Trigonal Pb9Si from first principles

This crystal was modelled from Ge9Si (R3m; itself made from Ge by substitution) by replacing Ge by Pb.

How was it computed?
The geometry is from PBEsol (420 eV cutoff) under symmetry constraints. Values from the machine-learned potential PET-OMAD-S follow a separate relaxation.

Computing times, on virtual CPUs of a shared Intel Xeon (Granite Rapids) server
Method | k-points | One run
PBEsol | 8×8×8 | 5.3 min on 2 CPUs
r2SCAN+rVV10 | 8×8×8 | 4.1 min on 2 CPUs
PET-OMAD-S | n/a | under 1 s on 1 CPU
One run is the wall time to compute the 10-atom cell from scratch, at fixed geometry with those k-points, plus any analysis of its bands, orbitals and charges, which differs between methods.

A machine-learned potential finds that this structure, once disturbed, distorts and gains at least 216 meV per atom. The density of states is a broadened average over interpolated bands, and can be 20% or more from the value at the Fermi level itself.

What does the calculation predict?
Formation energy (eV/atom): PBEsol gives 0.368, PET-OMAD-S gives 0.317
Volume per atom (Å³): PBEsol gives 38.83, PET-OMAD-S gives 38.98
Bulk modulus (GPa): PET-OMAD-S gives 31
Density of states at E_F (states/eV per atom): PBEsol gives 0.28

It has no band gap in PBEsol, and the states at the Fermi level are mainly Pb p. With 11×11×11 k-points in place of 8×8×8, PBEsol gives a density of states at E_F of 0.25 states/eV per atom.

What is known of its stability?
At 0 K, PET-OMAD-S finds a vibration that is very soft or unstable. In PBEsol it is unstable against its elements.

Where are the atoms?
The crystal is trigonal (R3m). Its primitive cell in fractional coordinates:
a, b, c = 4.781, 4.781, 19.812 Å; α, β, γ = 96.93°, 90°, 60°
Si 0.0008 0.9984 0.9976
Pb 0.3448 0.3104 0.9655
Pb 0.3961 0.2078 0.8117
Pb 0.7478 0.5043 0.7565
Pb 0.7985 0.403 0.6046
Pb 0.1502 0.6997 0.5495
Pb 0.2008 0.5983 0.3975
Pb 0.5525 0.8949 0.3424
Pb 0.6031 0.7938 0.1907
Pb 0.9553 0.0894 0.1341